Relaxed structures: Sc7AlN8

In Sc7AlN8, one Sc atom in 14 (site 3 of 3) was replaced by Mg, Mn or Hf. All runs used one cell of 32 atoms, in which the atoms and the lattice relaxed.

Mg substituting for Sc (site 3 of 3) in Sc7AlN8 (Cmmm), 1 in 14, relaxed in LDA (VASP):
{"group": "Cmmm", "cell": {"a": 6.21, "b": 17.574, "c": 6.203}, "sites": [["Al", "2a", 0, 0, 0], ["Al", "2d", 0, 0, 0.5], ["Mg", "2c", 0, 0.5, 0.5], ["N", "4i", 0, 0.1232, 0], ["N", "4i", 0, 0.3767, 0], ["N", "4j", 0, 0.121, 0.5], ["N", "4j", 0, 0.3743, 0.5], ["N", "8m", 0.25, 0.25, 0.2496], ["N", "8o", 0.232, 0, 0.246], ["Sc", "2b", 0, 0.5, 0], ["Sc", "4i", 0, 0.2491, 0], ["Sc", "4j", 0, 0.2504, 0.5], ["Sc", "16r", 0.2487, 0.122, 0.2515]]}

Mn substituting for Sc (site 3 of 3) in Sc7AlN8 (Cmmm), 1 in 14, spin-polarized, relaxed in LDA (VASP):
{"group": "Cmmm", "cell": {"a": 6.202, "b": 17.379, "c": 6.195}, "sites": [["Al", "2a", 0, 0, 0], ["Al", "2d", 0, 0, 0.5], ["Mn", "2c", 0, 0.5, 0.5], ["N", "4i", 0, 0.118, 0], ["N", "4i", 0, 0.3765, 0], ["N", "4j", 0, 0.121, 0.5], ["N", "4j", 0, 0.3819, 0.5], ["N", "8m", 0.25, 0.25, 0.2506], ["N", "8o", 0.2421, 0, 0.2585], ["Sc", "2b", 0, 0.5, 0], ["Sc", "4i", 0, 0.2492, 0], ["Sc", "4j", 0, 0.2495, 0.5], ["Sc", "16r", 0.2493, 0.1222, 0.2517]]}

Hf substituting for Sc (site 3 of 3) in Sc7AlN8 (Cmmm), 1 in 14, relaxed in LDA (VASP):
{"group": "Cmmm", "cell": {"a": 6.208, "b": 17.562, "c": 6.225}, "sites": [["Al", "2a", 0, 0, 0], ["Al", "2d", 0, 0, 0.5], ["Hf", "2c", 0, 0.5, 0.5], ["N", "4i", 0, 0.119, 0], ["N", "4i", 0, 0.3758, 0], ["N", "4j", 0, 0.1205, 0.5], ["N", "4j", 0, 0.3772, 0.5], ["N", "8m", 0.25, 0.25, 0.2501], ["N", "8o", 0.2414, 0, 0.2541], ["Sc", "2b", 0, 0.5, 0], ["Sc", "4i", 0, 0.2501, 0], ["Sc", "4j", 0, 0.2494, 0.5], ["Sc", "16r", 0.247, 0.1243, 0.249]]}
